Relaxed structures: AgGaSbCl

Films of AgGaSbCl with (11-20) faces were cut to different thicknesses. Each has the bulk's composition, and bare surfaces. Indices refer to the conventional cell of the ordered crystal (R3m). The in-plane lattice was held at the bulk's, and all atoms relaxed.

AgGaSbCl (R3m), relaxed in PBE (Quantum ESPRESSO):
{"group": "R3m", "cell": {"a": 4.356, "c": 21.494}, "sites": [["Ag", "3a", 0, 0, 0.5053], ["Cl", "3a", 0, 0, 0.1143], ["Ga", "3a", 0, 0, 0.0009], ["Sb", "3a", 0, 0, 0.6295]]}

The (11-20) surface of AgGaSbCl (R3m), 4.4 Å film, relaxed in PBE (Quantum ESPRESSO):
8
Lattice="7.5932 0.0017 0 -2.5 7.1177 0 0 0 15.1784" pbc="T T F"
Sb -1.255 6.302 6.076
Cl 4.349 2.702 6.455
Ga 6.172 3.979 7.283
Ag 0.944 6.594 7.52
Ag 2.194 3.035 7.658
Ga 7.422 0.42 7.896
Cl 3.099 6.261 8.723
Sb -0.005 2.744 9.102

The (11-20) surface of AgGaSbCl (R3m), 6.5 Å film, relaxed in PBE (Quantum ESPRESSO):
12
Lattice="7.5932 0.0017 0 -2.5 7.1177 0 0 0 17.3567" pbc="T T F"
Sb -1.614 6.384 6.134
Cl 4.317 2.655 6.651
Ga -1.368 3.933 6.993
Ag 0.797 6.745 7.187
Sb 0.218 2.6 8.678
Ag 2.747 3.473 8.678
Cl 2.826 6.25 8.678
Ga -2.205 6.969 8.678
Ag 0.797 6.745 10.17
Ga -1.368 3.933 10.364
Cl 4.317 2.655 10.706
Sb -1.614 6.384 11.223

The (11-20) surface of AgGaSbCl (R3m), 8.7 Å film, relaxed in PBE (Quantum ESPRESSO):
16
Lattice="7.5932 0.0017 0 -2.5 7.1177 0 0 0 19.5351" pbc="T T F"
Sb -1.401 6.318 6.078
Cl 4.122 2.753 6.647
Ga 6.05 3.925 7.081
Ag 0.87 6.366 7.465
Ag 2.427 3.769 8.381
Ga -2.249 7.066 8.481
Sb 0.053 2.628 8.738
Cl 2.956 6.328 8.88
Cl 4.206 2.769 10.655
Sb -1.197 6.187 10.797
Ga -0.999 3.507 11.054
Ag 3.677 0.21 11.154
Ag 2.12 2.807 12.07
Ga 7.3 0.367 12.454
Cl 2.872 6.312 12.888
Sb -0.151 2.759 13.457
